Relaxed structures: In3Ga2As5

Biaxial strain was applied to In3Ga2As5 in the (100) plane. Positive strain is tensile. Indices refer to the conventional cell of the ordered crystal (Cm). On the cubic axes of the simpler crystal in which Ga and In aren't told apart, (100) is of the type {211}. The atoms and the rest of the lattice relaxed, so that the only stress is the imposed one.

In3Ga2As5 (Cm), relaxed in LDA (SIESTA):
{"group": "Cm", "cell": {"a": 13.819, "b": 4.162, "c": 10.199, "beta": 119.49}, "sites": [["As", "2a", 0.1116, 0.5, 0.4209], ["As", "2a", 0.2066, 0, 0.802], ["As", "2a", 0.2976, 0.5, 0.1818], ["As", "2a", 0.3913, 0, 0.5939], ["As", "2a", 0.4914, 0.5, 0.0001], ["Ga", "2a", 0.203, 0, 0.5587], ["Ga", "2a", 0.2977, 0.5, 0.9421], ["In", "2a", 0.0003, 0, 0.7499], ["In", "2a", 0.0997, 0.5, 0.1564], ["In", "2a", 0.4008, 0, 0.3442]]}

In3Ga2As5 (Cm), -1% biaxial strain in the (100) plane, relaxed in PBE (Quantum ESPRESSO):
{"group": "Cm", "cell": {"a": 14.106, "b": 4.205, "c": 10.302, "beta": 118.83}, "sites": [["As", "2a", 0.1113, 0.5, 0.4211], ["As", "2a", 0.2063, 0, 0.8023], ["As", "2a", 0.2973, 0.5, 0.1821], ["As", "2a", 0.3909, 0, 0.5939], ["As", "2a", 0.4908, 0.5, 0.0001], ["Ga", "2a", 0.2035, 0, 0.5588], ["Ga", "2a", 0.2982, 0.5, 0.9424], ["In", "2a", 0.0004, 0, 0.7495], ["In", "2a", 0.0999, 0.5, 0.1558], ["In", "2a", 0.4014, 0, 0.344]]}

In3Ga2As5 (Cm), -1% biaxial strain in the (100) plane, relaxed in LDA (SIESTA):
{"group": "Cm", "cell": {"a": 13.829, "b": 4.121, "c": 10.097, "beta": 118.81}, "sites": [["As", "2a", 0.1113, 0.5, 0.4211], ["As", "2a", 0.2063, 0, 0.8023], ["As", "2a", 0.2973, 0.5, 0.1821], ["As", "2a", 0.3909, 0, 0.594], ["As", "2a", 0.4908, 0.5, 0.0002], ["Ga", "2a", 0.2033, 0, 0.5585], ["Ga", "2a", 0.2979, 0.5, 0.9419], ["In", "2a", 0.0008, 0, 0.7497], ["In", "2a", 0.1001, 0.5, 0.156], ["In", "2a", 0.4015, 0, 0.3441]]}

In3Ga2As5 (Cm), -2% biaxial strain in the (100) plane, relaxed in PBE (Quantum ESPRESSO):
{"group": "Cm", "cell": {"a": 14.116, "b": 4.162, "c": 10.198, "beta": 118.17}, "sites": [["As", "2a", 0.0099, 0, 0.9997], ["As", "2a", 0.1095, 0.5, 0.4059], ["As", "2a", 0.203, 0, 0.8176], ["As", "2a", 0.294, 0.5, 0.1975], ["As", "2a", 0.389, 0, 0.5787], ["Ga", "2a", 0.2016, 0, 0.0579], ["Ga", "2a", 0.2962, 0.5, 0.4415], ["In", "2a", 0.0979, 0.5, 0.6561], ["In", "2a", 0.3998, 0, 0.8446], ["In", "2a", 0.499, 0.5, 0.2507]]}

In3Ga2As5 (Cm), -2% biaxial strain in the (100) plane, relaxed in LDA (SIESTA):
{"group": "Cm", "cell": {"a": 13.841, "b": 4.079, "c": 9.995, "beta": 118.11}, "sites": [["As", "2a", 0.1109, 0.5, 0.4214], ["As", "2a", 0.2059, 0, 0.8026], ["As", "2a", 0.2969, 0.5, 0.1824], ["As", "2a", 0.3905, 0, 0.5943], ["As", "2a", 0.4901, 0.5, 0.0005], ["Ga", "2a", 0.2036, 0, 0.5582], ["Ga", "2a", 0.2981, 0.5, 0.9416], ["In", "2a", 0.0014, 0, 0.7495], ["In", "2a", 0.1004, 0.5, 0.1556], ["In", "2a", 0.4023, 0, 0.344]]}

In3Ga2As5 (Cm), -3% biaxial strain in the (100) plane, relaxed in PBE (Quantum ESPRESSO):
{"group": "Cm", "cell": {"a": 14.129, "b": 4.12, "c": 10.094, "beta": 117.49}, "sites": [["As", "2a", 0.1107, 0.5, 0.4216], ["As", "2a", 0.2057, 0, 0.8028], ["As", "2a", 0.2966, 0.5, 0.1828], ["As", "2a", 0.3901, 0, 0.5944], ["As", "2a", 0.4894, 0.5, 0.0005], ["Ga", "2a", 0.204, 0, 0.5581], ["Ga", "2a", 0.2985, 0.5, 0.9419], ["In", "2a", 0.0016, 0, 0.7491], ["In", "2a", 0.1005, 0.5, 0.155], ["In", "2a", 0.4028, 0, 0.3438]]}

In3Ga2As5 (Cm), -3% biaxial strain in the (100) plane, relaxed in LDA (SIESTA):
{"group": "Cm", "cell": {"a": 13.856, "b": 4.038, "c": 9.893, "beta": 117.39}, "sites": [["As", "2a", 0.1105, 0.5, 0.4217], ["As", "2a", 0.2055, 0, 0.8029], ["As", "2a", 0.2966, 0.5, 0.1828], ["As", "2a", 0.3901, 0, 0.5946], ["As", "2a", 0.4894, 0.5, 0.0007], ["Ga", "2a", 0.2039, 0, 0.5578], ["Ga", "2a", 0.2983, 0.5, 0.9414], ["In", "2a", 0.0019, 0, 0.7493], ["In", "2a", 0.1007, 0.5, 0.1551], ["In", "2a", 0.403, 0, 0.3438]]}

In3Ga2As5 (Cm), -3% biaxial strain in the (100) plane, other dimensions held, relaxed in PBE (Quantum ESPRESSO):
{"group": "Cm", "cell": {"a": 13.998, "b": 4.12, "c": 10.094, "beta": 118.74}, "sites": [["As", "2a", 0.1111, 0.5, 0.4219], ["As", "2a", 0.2059, 0, 0.8024], ["As", "2a", 0.2965, 0.5, 0.1816], ["As", "2a", 0.3901, 0, 0.5937], ["As", "2a", 0.4898, 0.5, 0.0002], ["Ga", "2a", 0.2039, 0, 0.5587], ["Ga", "2a", 0.2982, 0.5, 0.9416], ["In", "2a", 0.0014, 0, 0.7497], ["In", "2a", 0.1006, 0.5, 0.1562], ["In", "2a", 0.4023, 0, 0.3439]]}

In3Ga2As5 (Cm), -3% biaxial strain in the (100) plane, other dimensions held, relaxed in LDA (SIESTA):
{"group": "Cm", "cell": {"a": 13.72, "b": 4.038, "c": 9.893, "beta": 118.74}, "sites": [["As", "2a", 0.1111, 0.5, 0.422], ["As", "2a", 0.2058, 0, 0.8024], ["As", "2a", 0.2965, 0.5, 0.1815], ["As", "2a", 0.3901, 0, 0.5938], ["As", "2a", 0.4898, 0.5, 0.0005], ["Ga", "2a", 0.2038, 0, 0.5584], ["Ga", "2a", 0.2979, 0.5, 0.9411], ["In", "2a", 0.0018, 0, 0.75], ["In", "2a", 0.1008, 0.5, 0.1564], ["In", "2a", 0.4024, 0, 0.3439]]}
